Relaxed structures: In3Sn

In In3Sn, one Sn atom in 8 was replaced by Ga, Ge or Pb. All runs used one cell of 32 atoms, in which the atoms and the lattice relaxed.

In3Sn (P4/mmm), relaxed in vdW-DF3-opt2 (Quantum ESPRESSO):
{"group": "P4/mmm", "cell": {"a": 4.812, "c": 4.634}, "sites": [["In", "1a", 0, 0, 0], ["In", "2e", 0, 0.5, 0.5], ["Sn", "1c", 0.5, 0.5, 0]]}

In3Sn (P4/mmm), relaxed in HSE06 (our DFT code):
{"group": "P4/mmm", "cell": {"a": 4.947, "c": 4.377}, "sites": [["In", "1a", 0, 0, 0], ["In", "2e", 0, 0.5, 0.5], ["Sn", "1c", 0.5, 0.5, 0]]}

Ga substituting for Sn in In3Sn (P4/mmm), 1 in 8, relaxed in PBEsol (our DFT code) (doubtful: the cells may differ in a second way, such as a distortion that only some of them made, so their differences needn't come from the stated change):
{"group": "I4/mmm", "cell": {"a": 9.736, "c": 17.224}, "sites": [["Ga", "2b", 0, 0, 0.5], ["In", "8f", 0.25, 0.25, 0.25], ["In", "8h", 0.2483, 0.2483, 0.5], ["In", "16n", 0, 0.2444, 0.377], ["In", "16n", 0, 0.2516, 0.1246], ["Sn", "2a", 0, 0, 0], ["Sn", "4c", 0, 0.5, 0], ["Sn", "4d", 0, 0.5, 0.25], ["Sn", "4e", 0, 0, 0.2485]]}

Ga substituting for Sn in In3Sn (P4/mmm), 1 in 8, relaxed in r2SCAN (our DFT code):
{"group": "I4/mmm", "cell": {"a": 9.823, "c": 17.406}, "sites": [["Ga", "2b", 0, 0, 0.5], ["In", "8f", 0.25, 0.25, 0.25], ["In", "8h", 0.2477, 0.2477, 0.5], ["In", "16n", 0, 0.2441, 0.3769], ["In", "16n", 0, 0.2517, 0.1245], ["Sn", "2a", 0, 0, 0], ["Sn", "4c", 0, 0.5, 0], ["Sn", "4d", 0, 0.5, 0.25], ["Sn", "4e", 0, 0, 0.2487]]}

Ga substituting for Sn in In3Sn (P4/mmm), 1 in 8, relaxed in HSE06 (our DFT code):
{"group": "I4/mmm", "cell": {"a": 9.855, "c": 17.468}, "sites": [["Ga", "2a", 0, 0, 0], ["In", "8f", 0.25, 0.25, 0.25], ["In", "8h", 0.2475, 0.2475, 0], ["In", "16n", 0, 0.2455, 0.1236], ["In", "16n", 0, 0.2512, 0.3756], ["Sn", "2b", 0, 0, 0.5], ["Sn", "4c", 0, 0.5, 0], ["Sn", "4d", 0, 0.5, 0.25], ["Sn", "4e", 0, 0, 0.251]]}

Ge substituting for Sn in In3Sn (P4/mmm), 1 in 8, relaxed in PBEsol (our DFT code) (doubtful: the cells may differ in a second way, such as a distortion that only some of them made, so their differences needn't come from the stated change):
{"group": "I4/mmm", "cell": {"a": 9.752, "c": 17.167}, "sites": [["Ge", "2b", 0, 0, 0.5], ["In", "8f", 0.25, 0.25, 0.25], ["In", "8h", 0.2494, 0.2494, 0], ["In", "16n", 0, 0.2423, 0.3783], ["In", "16n", 0, 0.2528, 0.1253], ["Sn", "2a", 0, 0, 0], ["Sn", "4c", 0, 0.5, 0], ["Sn", "4d", 0, 0.5, 0.25], ["Sn", "4e", 0, 0, 0.2467]]}

Ge substituting for Sn in In3Sn (P4/mmm), 1 in 8, relaxed in r2SCAN (our DFT code):
{"group": "I4/mmm", "cell": {"a": 9.844, "c": 17.344}, "sites": [["Ge", "2b", 0, 0, 0.5], ["In", "8f", 0.25, 0.25, 0.25], ["In", "8h", 0.2466, 0.2466, 0], ["In", "16n", 0, 0.2407, 0.3797], ["In", "16n", 0, 0.2538, 0.1263], ["Sn", "2a", 0, 0, 0], ["Sn", "4c", 0, 0.5, 0], ["Sn", "4d", 0, 0.5, 0.25], ["Sn", "4e", 0, 0, 0.2468]]}

Ge substituting for Sn in In3Sn (P4/mmm), 1 in 8, relaxed in HSE06 (our DFT code):
{"group": "I4/mmm", "cell": {"a": 9.869, "c": 17.402}, "sites": [["Ge", "2b", 0, 0, 0.5], ["In", "8f", 0.25, 0.25, 0.25], ["In", "8h", 0.2485, 0.2485, 0], ["In", "16n", 0, 0.2421, 0.3787], ["In", "16n", 0, 0.2531, 0.1256], ["Sn", "2a", 0, 0, 0], ["Sn", "4c", 0, 0.5, 0], ["Sn", "4d", 0, 0.5, 0.25], ["Sn", "4e", 0, 0, 0.2468]]}

Pb substituting for Sn in In3Sn (P4/mmm), 1 in 8, relaxed in PBEsol (our DFT code) (doubtful):
{"group": "I4/mmm", "cell": {"a": 9.558, "c": 18.213}, "sites": [["In", "8f", 0.25, 0.25, 0.25], ["In", "8h", 0.2485, 0.2485, 0], ["In", "16n", 0, 0.2496, 0.1252], ["In", "16n", 0, 0.2527, 0.3738], ["Pb", "2b", 0, 0, 0.5], ["Sn", "2a", 0, 0, 0], ["Sn", "4c", 0, 0.5, 0], ["Sn", "4d", 0, 0.5, 0.25], ["Sn", "4e", 0, 0, 0.2498]]}

Pb substituting for Sn in In3Sn (P4/mmm), 1 in 8, relaxed in vdW-DF3-opt2 (Quantum ESPRESSO):
{"group": "I4/mmm", "cell": {"a": 9.631, "c": 18.585}, "sites": [["In", "8f", 0.25, 0.25, 0.25], ["In", "8h", 0.2487, 0.2487, 0], ["In", "16n", 0, 0.2496, 0.125], ["In", "16n", 0, 0.2522, 0.3738], ["Pb", "2b", 0, 0, 0.5], ["Sn", "2a", 0, 0, 0], ["Sn", "4c", 0, 0.5, 0], ["Sn", "4d", 0, 0.5, 0.25], ["Sn", "4e", 0, 0, 0.2495]]}

Pb substituting for Sn in In3Sn (P4/mmm), 1 in 8, relaxed in r2SCAN (our DFT code):
{"group": "I4/mmm", "cell": {"a": 9.882, "c": 17.489}, "sites": [["In", "8f", 0.25, 0.25, 0.25], ["In", "8h", 0.2499, 0.2499, 0.5], ["In", "16n", 0, 0.2482, 0.3752], ["In", "16n", 0, 0.2547, 0.1265], ["Pb", "2a", 0, 0, 0], ["Sn", "2b", 0, 0, 0.5], ["Sn", "4c", 0, 0.5, 0], ["Sn", "4d", 0, 0.5, 0.25], ["Sn", "4e", 0, 0, 0.2483]]}

Pb substituting for Sn in In3Sn (P4/mmm), 1 in 8, relaxed in HSE06 (our DFT code) (doubtful: the cells may differ in a second way, such as a distortion that only some of them made, so their differences needn't come from the stated change):
{"group": "I4/mmm", "cell": {"a": 9.723, "c": 18.274}, "sites": [["In", "8f", 0.25, 0.25, 0.25], ["In", "8h", 0.2486, 0.2486, 0], ["In", "16n", 0, 0.2494, 0.1252], ["In", "16n", 0, 0.253, 0.3737], ["Pb", "2b", 0, 0, 0.5], ["Sn", "2a", 0, 0, 0], ["Sn", "4c", 0, 0.5, 0], ["Sn", "4d", 0, 0.5, 0.25], ["Sn", "4e", 0, 0, 0.2499]]}
